Relaxed structures: NbRu2Fe

In NbRu2Fe, a fraction x of the Fe atoms was replaced by Mn. Every composition used one cell of 12 atoms with 3 of these sites, and the atoms and the lattice relaxed.

NbRu2Fe (I4/mmm), spin-polarized, relaxed in r2SCAN:
{"group": "I4/mmm", "cell": {"a": 4.351, "c": 6.151}, "sites": [["Fe", "2b", 0, 0, 0.5], ["Nb", "2a", 0, 0, 0], ["Ru", "4d", 0, 0.5, 0.25]]}

NbRu2Fe (I4/mmm), spin-polarized, relaxed in PBEsol:
{"group": "I4/mmm", "cell": {"a": 4.315, "c": 6.098}, "sites": [["Fe", "2b", 0, 0, 0.5], ["Nb", "2a", 0, 0, 0], ["Ru", "4d", 0, 0.5, 0.25]]}

NbRu2Fe (started in I4/mmm), spin-polarized, relaxed in HSE06:
{"group": "Immm", "cell": {"a": 4.343, "b": 4.345, "c": 6.144}, "sites": [["Fe", "2c", 0, 0, 0.5], ["Nb", "2a", 0, 0, 0], ["Ru", "4j", 0, 0.5, 0.25]]}

Nb3Ru6MnFe2 (Immm), spin-polarized, relaxed in PBEsol:
{"group": "Immm", "cell": {"a": 4.318, "b": 6.103, "c": 12.957}, "sites": [["Fe", "4j", 0, 0.5, 0.3332], ["Mn", "2d", 0, 0.5, 0], ["Nb", "2a", 0, 0, 0], ["Nb", "4i", 0, 0, 0.3339], ["Ru", "4h", 0, 0.2525, 0.5], ["Ru", "8l", 0, 0.2488, 0.1676]]}

Nb3Ru6MnFe2 (Immm), spin-polarized, relaxed in HSE06:
{"group": "Immm", "cell": {"a": 4.354, "b": 6.164, "c": 13.061}, "sites": [["Fe", "4j", 0, 0.5, 0.3332], ["Mn", "2d", 0, 0.5, 0], ["Nb", "2a", 0, 0, 0], ["Nb", "4i", 0, 0, 0.3348], ["Ru", "4h", 0, 0.256, 0.5], ["Ru", "8l", 0, 0.247, 0.169]]}

Nb3Ru6Mn2Fe (Immm), spin-polarized, relaxed in PBEsol:
{"group": "Immm", "cell": {"a": 4.321, "b": 6.11, "c": 12.965}, "sites": [["Fe", "2c", 0, 0, 0.5], ["Mn", "4i", 0, 0, 0.1667], ["Nb", "2b", 0, 0.5, 0.5], ["Nb", "4j", 0, 0.5, 0.1673], ["Ru", "4g", 0, 0.2523, 0], ["Ru", "8l", 0, 0.2489, 0.3344]]}

Nb3Ru6Mn2Fe (Immm), spin-polarized, relaxed in HSE06:
{"group": "Immm", "cell": {"a": 4.364, "b": 6.176, "c": 13.09}, "sites": [["Fe", "2c", 0, 0, 0.5], ["Mn", "4i", 0, 0, 0.1664], ["Nb", "2b", 0, 0.5, 0.5], ["Nb", "4j", 0, 0.5, 0.1682], ["Ru", "4g", 0, 0.2564, 0], ["Ru", "8l", 0, 0.2465, 0.3359]]}

NbRu2Mn (Fm-3m), spin-polarized, relaxed in r2SCAN:
{"group": "Fm-3m", "cell": {"a": 6.181}, "sites": [["Mn", "4b", 0, 0, 0.5], ["Nb", "4a", 0, 0, 0], ["Ru", "8c", 0.25, 0.25, 0.25]]}

NbRu2Mn (started in Fm-3m), spin-polarized, relaxed in PBEsol:
{"group": "Immm", "cell": {"a": 4.324, "b": 4.327, "c": 6.122}, "sites": [["Mn", "2c", 0, 0, 0.5], ["Nb", "2a", 0, 0, 0], ["Ru", "4j", 0, 0.5, 0.2499]]}

NbRu2Mn (started in Fm-3m), spin-polarized, relaxed in HSE06:
{"group": "I4/mmm", "cell": {"a": 4.372, "c": 6.178}, "sites": [["Mn", "2b", 0, 0, 0.5], ["Nb", "2a", 0, 0, 0], ["Ru", "4d", 0, 0.5, 0.25]]}
